Relaxed structures: HfZr2Ti2N5

Films of HfZr2Ti2N5 with (110) faces were cut to different thicknesses. Each has the bulk's composition, and bare surfaces. Indices refer to the conventional cell of the ordered crystal (I4/mmm). The in-plane lattice was held at the bulk's, and all atoms relaxed.

The (110) surface of HfZr2Ti2N5 (I4/mmm), 4.5 Å film, relaxed in PBE (Quantum ESPRESSO):
20
Lattice="4.4661 0 0 -2.233 11.199 0 0 0 15.2329" pbc="T T F"
Hf 2.233 0 6.536
N 2.233 2.205 6.465
N 0 4.41 6.464
Zr 2.233 4.429 6.545
Zr 0 6.77 6.545
N 2.233 6.789 6.464
N 0 8.994 6.465
N 0 0 6.578
Ti 0 2.254 6.677
Ti 2.233 8.945 6.677
Ti 2.233 2.254 8.556
Ti 0 8.945 8.556
Hf 0 0 8.697
N 2.233 0 8.655
Zr 0 4.429 8.688
Zr 2.233 6.77 8.688
N 0 2.205 8.768
N 2.233 4.41 8.769
N 0 6.789 8.769
N 2.233 8.994 8.768

The (110) surface of HfZr2Ti2N5 (I4/mmm), 6.7 Å film, relaxed in PBE (Quantum ESPRESSO):
30
Lattice="4.4661 0 0 -2.233 11.199 0 0 0 17.4658" pbc="T T F"
N 0 4.397 6.377
N 2.233 6.802 6.377
N 0 0 6.455
N 2.233 2.197 6.48
N 0 9.002 6.48
Hf 2.233 0 6.611
Zr 2.233 4.398 6.574
Zr 0 6.801 6.574
Ti 0 2.231 6.729
Ti 2.233 8.968 6.729
Hf 0 0 8.733
N 2.233 0 8.733
N 0 2.201 8.733
Ti 2.233 2.258 8.733
Zr 0 4.435 8.733
N 2.233 4.451 8.733
N 0 6.748 8.733
Zr 2.233 6.764 8.733
Ti 0 8.941 8.733
N 2.233 8.998 8.733
Ti 0 2.231 10.736
Ti 2.233 8.968 10.736
Hf 2.233 0 10.855
Zr 2.233 4.398 10.892
Zr 0 6.801 10.892
N 0 0 11.011
N 2.233 2.197 10.986
N 0 9.002 10.986
N 0 4.397 11.088
N 2.233 6.802 11.088

The (110) surface of HfZr2Ti2N5 (I4/mmm), 8.9 Å film, relaxed in PBE (Quantum ESPRESSO):
40
Lattice="4.4661 0 0 -2.233 11.199 0 0 0 19.6986" pbc="T T F"
N 0 4.411 6.401
N 2.233 6.788 6.401
N 0 0 6.495
Zr 2.233 4.406 6.542
Zr 0 6.793 6.542
Hf 2.233 0 6.611
N 2.233 2.199 6.556
N 0 9 6.556
Ti 0 2.224 6.743
Ti 2.233 8.975 6.743
N 2.233 0 8.683
N 0 2.196 8.749
Zr 0 4.42 8.748
N 2.233 4.443 8.658
N 0 6.756 8.658
Zr 2.233 6.779 8.748
N 2.233 9.003 8.749
Hf 0 0 8.77
Ti 2.233 2.267 8.831
Ti 0 8.932 8.831
Hf 2.233 0 10.928
N 2.233 2.196 10.95
Ti 0 2.267 10.867
Ti 2.233 8.932 10.867
N 0 9.003 10.95
N 0 0 11.016
N 0 4.443 11.041
Zr 2.233 4.42 10.951
Zr 0 6.779 10.951
N 2.233 6.756 11.041
Ti 2.233 2.224 12.956
Ti 0 8.975 12.956
Hf 0 0 13.088
N 0 2.199 13.143
N 2.233 9 13.143
N 2.233 0 13.204
Zr 0 4.406 13.157
Zr 2.233 6.793 13.157
N 2.233 4.411 13.297
N 0 6.788 13.297
